Relaxed structures: Hf2Zr3N4

Films of Hf2Zr3N4 with (10-10) faces were cut to different thicknesses. Each has the bulk's composition, and bare surfaces. Indices refer to the conventional cell of the ordered crystal (P-3m1). The in-plane lattice was held at the bulk's, and all atoms relaxed.

The (10-10) surface of Hf2Zr3N4 (P-3m1), 5.6 Å film, relaxed in r2SCAN:
18
Lattice="3.2294 0 0 0 13.19 0 0 0 17.631" pbc="T T F"
Hf 0 2.59 6.74
Zr 0 7.945 6.694
N 0 11.955 6.721
Zr 1.615 13.029 7.313
N 1.615 3.813 7.44
N 1.615 9.154 7.435
Zr 0 5.287 8.229
Hf 0 10.495 8.18
N 0 1.375 8.379
N 1.615 11.815 9.252
Zr 1.615 7.903 9.402
Hf 1.615 2.695 9.451
N 0 4.036 10.196
N 0 9.377 10.191
Zr 0 0.161 10.318
N 1.615 1.235 10.91
Zr 1.615 5.245 10.937
Hf 1.615 10.6 10.891

The (10-10) surface of Hf2Zr3N4 (P-3m1), 5.6 Å film, relaxed in PBEsol:
18
Lattice="3.2084 0 0 0 13.0733 0 0 0 17.631" pbc="T T F"
Hf 0 2.583 6.747
Zr 0 7.868 6.717
N 0 11.845 6.726
N 1.604 3.816 7.423
N 1.604 9.068 7.418
Zr 1.604 12.907 7.354
Zr 0 5.225 8.24
Hf 0 10.396 8.2
N 0 1.359 8.381
N 1.604 11.715 9.25
Hf 1.604 2.677 9.431
Zr 1.604 7.848 9.391
N 0 4.006 10.213
N 0 9.257 10.208
Zr 0 0.166 10.277
N 1.604 1.228 10.905
Zr 1.604 5.205 10.914
Hf 1.604 10.49 10.884

The (10-10) surface of Hf2Zr3N4 (P-3m1), 8.3 Å film, relaxed in r2SCAN:
27
Lattice="3.2294 0 0 0 13.19 0 0 0 20.4095" pbc="T T F"
Hf 0 2.574 6.664
Zr 0 8.016 6.671
N 0 11.916 6.752
Zr 1.615 13.017 7.273
N 1.615 3.8 7.39
N 1.615 9.198 7.429
Zr 0 5.212 8.216
Hf 0 10.506 8.283
N 0 1.364 8.364
Hf 1.615 2.673 9.327
Zr 1.615 7.875 9.349
N 1.615 11.865 9.265
Zr 0 0 10.205
N 0 3.934 10.17
N 0 9.256 10.239
N 1.615 1.325 11.145
Zr 1.615 5.315 11.061
Hf 1.615 10.516 11.083
N 0 11.826 12.046
Hf 0 2.684 12.127
Zr 0 7.978 12.193
N 1.615 3.991 12.981
N 1.615 9.39 13.02
Zr 1.615 0.172 13.137
N 0 1.274 13.658
Zr 0 5.174 13.738
Hf 0 10.616 13.746

The (10-10) surface of Hf2Zr3N4 (P-3m1), 8.3 Å film, relaxed in PBEsol:
27
Lattice="3.2084 0 0 0 13.0733 0 0 0 20.4095" pbc="T T F"
Hf 0 2.563 6.681
Zr 0 7.936 6.694
N 0 11.803 6.767
Zr 1.604 12.9 7.318
N 1.604 3.796 7.394
N 1.604 9.103 7.437
Zr 0 5.155 8.235
Hf 0 10.408 8.311
N 0 1.347 8.367
Hf 1.604 2.646 9.328
N 1.604 11.755 9.26
Zr 1.604 7.81 9.351
Zr 0 0 10.205
N 0 3.927 10.164
N 0 9.146 10.245
N 1.604 1.318 11.149
Zr 1.604 5.263 11.059
Hf 1.604 10.427 11.082
N 0 11.726 12.043
Hf 0 2.665 12.098
Zr 0 7.918 12.175
N 1.604 3.97 12.972
N 1.604 9.277 13.016
Zr 1.604 0.173 13.091
N 0 1.27 13.643
Zr 0 5.137 13.715
Hf 0 10.51 13.728

The (10-10) surface of Hf2Zr3N4 (P-3m1), 11.1 Å film, relaxed in r2SCAN:
36
Lattice="3.2294 0 0 0 13.19 0 0 0 23.1881" pbc="T T F"
Hf 0 2.57 6.656
Zr 0 8.004 6.666
N 0 11.905 6.741
Zr 1.615 13.007 7.255
N 1.615 3.812 7.366
N 1.615 9.201 7.411
Zr 0 5.181 8.233
N 0 1.333 8.335
Hf 0 10.498 8.27
Hf 1.615 2.635 9.312
Zr 1.615 7.86 9.307
N 1.615 11.835 9.268
Zr 0 0.013 10.17
N 0 3.922 10.173
N 0 9.283 10.221
Zr 1.615 5.271 11.079
Hf 1.615 10.501 11.135
N 1.615 1.347 11.163
N 0 11.843 12.025
Hf 0 2.689 12.053
Zr 0 7.919 12.109
N 1.615 3.907 12.967
N 1.615 9.268 13.015
Zr 1.615 13.177 13.018
N 0 1.355 13.92
Zr 0 5.33 13.881
Hf 0 10.555 13.876
Hf 1.615 2.692 14.918
N 1.615 11.857 14.853
Zr 1.615 8.009 14.956
N 0 3.989 15.777
N 0 9.378 15.822
Zr 0 0.183 15.933
N 1.615 1.284 16.447
Zr 1.615 5.186 16.522
Hf 1.615 10.62 16.532

The (10-10) surface of Hf2Zr3N4 (P-3m1), 11.1 Å film, relaxed in PBEsol:
36
Lattice="3.2084 0 0 0 13.0733 0 0 0 23.1881" pbc="T T F"
Hf 0 2.546 6.677
Zr 0 7.934 6.697
N 0 11.79 6.766
Zr 1.604 12.885 7.315
N 1.604 3.793 7.381
N 1.604 9.106 7.43
Zr 0 5.12 8.246
N 0 1.316 8.35
Hf 0 10.4 8.314
Hf 1.604 2.608 9.319
Zr 1.604 7.8 9.33
N 1.604 11.727 9.28
Zr 0 0.011 10.177
N 0 3.91 10.167
N 0 9.169 10.238
Zr 1.604 5.215 11.08
Hf 1.604 10.403 11.145
N 1.604 1.327 11.162
Hf 0 2.67 12.043
N 0 11.746 12.026
Zr 0 7.859 12.108
N 1.604 3.904 12.95
N 1.604 9.164 13.021
Zr 1.604 13.063 13.011
N 0 1.346 13.908
Zr 0 5.273 13.858
Hf 0 10.465 13.869
N 1.604 11.757 14.838
Hf 1.604 2.673 14.874
Zr 1.604 7.954 14.943
N 0 3.967 15.758
N 0 9.281 15.807
Zr 0 0.188 15.873
N 1.604 1.283 16.422
Zr 1.604 5.14 16.491
Hf 1.604 10.527 16.511
